Relaxed structures: Ca2Ir4ZnP3

One point defect at a time was put into Ca2Ir4ZnP3: P vacancy (5-fold site); Ir vacancy (site 2 of 3); Ir vacancy (site 3 of 3). The perfect cell has 30 atoms. Its lattice was held, and the atoms relaxed.

Ca2Ir4ZnP3 (P-4m2), relaxed in r2SCAN:
{"group": "P-4m2", "cell": {"a": 4.069, "c": 9.818}, "sites": [["Ca", "2g", 0, 0.5, 0.7452], ["Ir", "1a", 0, 0, 0], ["Ir", "1b", 0.5, 0.5, 0], ["Ir", "2g", 0, 0.5, 0.363], ["P", "1d", 0, 0, 0.5], ["P", "2g", 0, 0.5, 0.1345], ["Zn", "1c", 0.5, 0.5, 0.5]]}

Ca2Ir4ZnP3 (P-4m2), relaxed in PBEsol:
{"group": "P-4m2", "cell": {"a": 4.046, "c": 9.8}, "sites": [["Ca", "2g", 0, 0.5, 0.7451], ["Ir", "1a", 0, 0, 0], ["Ir", "1b", 0.5, 0.5, 0], ["Ir", "2g", 0, 0.5, 0.3631], ["P", "1d", 0, 0, 0.5], ["P", "2g", 0, 0.5, 0.1345], ["Zn", "1c", 0.5, 0.5, 0.5]]}

A neutral P vacancy (5-fold site) in Ca2Ir4ZnP3 (P-4m2), 30-atom cell, relaxed in r2SCAN:
29
Lattice="4.0694 4.0694 0 -8.1389 4.0694 0 0 0 9.818" pbc="T T T"
Ir -4.069 4.069 0.049
Ir 0.003 0.015 0.082
Ir -2.056 2.017 0.083
Ir -0.003 4.054 0.082
Ir -6.083 6.122 0.083
P -2.024 4.023 1.246
P -6.115 4.115 1.246
P 2.035 4.069 1.299
Ca -0.073 5.936 2.402
Ca -3.997 6.273 2.402
Ca 0 2.035 2.562
Ir -5.728 4.078 3.507
Ir -2.411 4.061 3.507
Ir 2.035 4.069 3.578
P -0.192 4.172 4.775
Zn -2.035 6.104 4.836
P -3.877 8.036 4.775
Zn -2.316 2.028 4.904
Zn -5.822 6.11 4.904
P -4.069 4.069 5.218
Ir 0 2.035 5.584
Ir -0.156 6.038 6.432
Ir -3.913 6.17 6.432
Ca 2.035 4.069 7.254
Ca -1.946 3.839 7.388
Ca -6.193 4.3 7.388
P 0.024 6.056 8.652
P -4.093 6.153 8.652
Ir -2.035 6.104 9.814

A neutral P vacancy (5-fold site) in Ca2Ir4ZnP3 (P-4m2), 30-atom cell, relaxed in PBEsol:
29
Lattice="4.0456 4.0456 0 -8.0911 4.0456 0 0 0 9.7997" pbc="T T T"
Ir -4.046 4.046 0.044
Ir 0.003 0.029 0.071
Ir -2.03 2.003 0.072
Ir 2.03 2.043 0.072
Ir -0.003 4.017 0.071
P -2.015 4 1.25
P -6.077 4.091 1.25
P 2.023 4.046 1.3
Ca -0.07 5.893 2.389
Ca -3.976 6.243 2.389
Ca 0 2.023 2.565
Ir -2.405 4.024 3.501
Ir -5.686 4.067 3.501
Ir 2.023 4.046 3.579
P -7.897 3.958 4.751
P -0.194 4.133 4.751
Zn -2.023 6.068 4.796
Zn -2.299 2.014 4.909
Zn -5.792 6.077 4.909
P -4.046 4.046 5.222
Ir 0 2.023 5.628
Ir -0.174 5.978 6.408
Ir -3.872 6.158 6.408
Ca 2.023 4.046 7.252
Ca -1.963 3.822 7.381
Ca -6.128 4.269 7.381
P 0.024 6.018 8.633
P -4.07 6.119 8.633
Ir -2.023 6.068 9.798

A neutral Ir vacancy (site 2 of 3) in Ca2Ir4ZnP3 (P-4m2), 30-atom cell, relaxed in r2SCAN:
{"group": "C222", "cell": {"a": 5.755, "b": 17.265, "c": 9.818}, "sites": [["Ca", "4k", 0.25, 0.25, 0.7406], ["Ca", "8l", 0.2467, 0.4166, 0.2459], ["Ir", "2a", 0, 0, 0], ["Ir", "4g", 0, 0.1663, 0], ["Ir", "4g", 0, 0.3298, 0], ["Ir", "4k", 0.25, 0.25, 0.372], ["Ir", "8l", 0.2493, 0.4197, 0.6429], ["P", "2d", 0, 0, 0.5], ["P", "4h", 0, 0.3364, 0.5], ["P", "4k", 0.25, 0.25, 0.1398], ["P", "8l", 0.2499, 0.4145, 0.8733], ["Zn", "2c", 0, 0.5, 0.5], ["Zn", "4h", 0, 0.1608, 0.5]]}

A neutral Ir vacancy (site 2 of 3) in Ca2Ir4ZnP3 (P-4m2), 30-atom cell, relaxed in PBEsol:
{"group": "C222", "cell": {"a": 5.721, "b": 17.164, "c": 9.8}, "sites": [["Ca", "4k", 0.25, 0.25, 0.7405], ["Ca", "8l", 0.2478, 0.4163, 0.2464], ["Ir", "2a", 0, 0, 0], ["Ir", "4g", 0, 0.1663, 0], ["Ir", "4g", 0, 0.3297, 0], ["Ir", "4k", 0.25, 0.25, 0.3723], ["Ir", "8l", 0.249, 0.42, 0.6435], ["P", "2d", 0, 0, 0.5], ["P", "4h", 0, 0.3367, 0.5], ["P", "4k", 0.25, 0.25, 0.1399], ["P", "8l", 0.2479, 0.4152, 0.8743], ["Zn", "2c", 0, 0.5, 0.5], ["Zn", "4h", 0, 0.1605, 0.5]]}

A neutral Ir vacancy (site 3 of 3) in Ca2Ir4ZnP3 (P-4m2), 30-atom cell, relaxed in r2SCAN:
29
Lattice="4.0694 4.0694 0 -8.1389 4.0694 0 0 0 9.818" pbc="T T T"
Ir -2.061 2.051 0.024
Ir -6.077 6.088 0.024
P -6.078 4.039 1.35
P -2.061 4.1 1.35
P 2.035 4.069 1.347
Ca 0 2.035 2.368
Ca -4.063 6.123 2.545
Ca -0.006 6.085 2.545
Ir -2.077 3.983 3.623
Ir 2.035 4.069 3.592
Ir -6.062 4.156 3.623
P -8.137 4.07 4.811
P -0.002 4.069 4.811
P -4.069 4.069 4.944
Zn -2.035 6.104 4.925
Zn -1.49 1.999 5.119
Zn 1.49 2.071 5.119
Ir -3.893 1.984 6.117
Ir -4.246 6.155 6.117
Ca -6.138 4.037 7.282
Ca -2.001 4.102 7.282
Ca 2.035 4.069 7.374
P -4.061 2.064 8.407
P -4.078 6.074 8.407
P 0 2.035 8.64
Ir -4.069 4.069 9.754
Ir -0.002 4.105 9.777
Ir -2.035 6.104 9.782
Ir -4.067 8.104 9.777

A neutral Ir vacancy (site 3 of 3) in Ca2Ir4ZnP3 (P-4m2), 30-atom cell, relaxed in PBEsol:
29
Lattice="4.0456 4.0456 0 -8.0911 4.0456 0 0 0 9.7997" pbc="T T T"
Ir -2.047 2.039 0.021
Ir -6.044 6.053 0.021
P -6.044 4.019 1.343
P 2.023 4.046 1.349
P -2.047 4.072 1.343
Ca 0 2.023 2.37
Ca -0.017 6.045 2.533
Ca -4.029 6.092 2.533
Ir -2.074 3.94 3.618
Ir 2.023 4.046 3.602
Ir -6.018 4.151 3.618
P -0.013 4.06 4.791
P -4.033 8.076 4.791
P -4.046 4.046 4.935
Zn -2.023 6.068 4.912
Zn -1.442 1.986 5.147
Zn 1.442 2.06 5.147
Ir -3.855 1.978 6.096
Ir -4.237 6.113 6.096
Ca -6.105 4.002 7.265
Ca -1.986 4.089 7.265
Ca 2.023 4.046 7.368
P -4.033 2.049 8.388
P -4.058 6.042 8.388
P 0 2.023 8.6
Ir -4.046 4.046 9.733
Ir -0.001 4.078 9.76
Ir -2.023 6.068 9.76
Ir -4.044 8.059 9.76
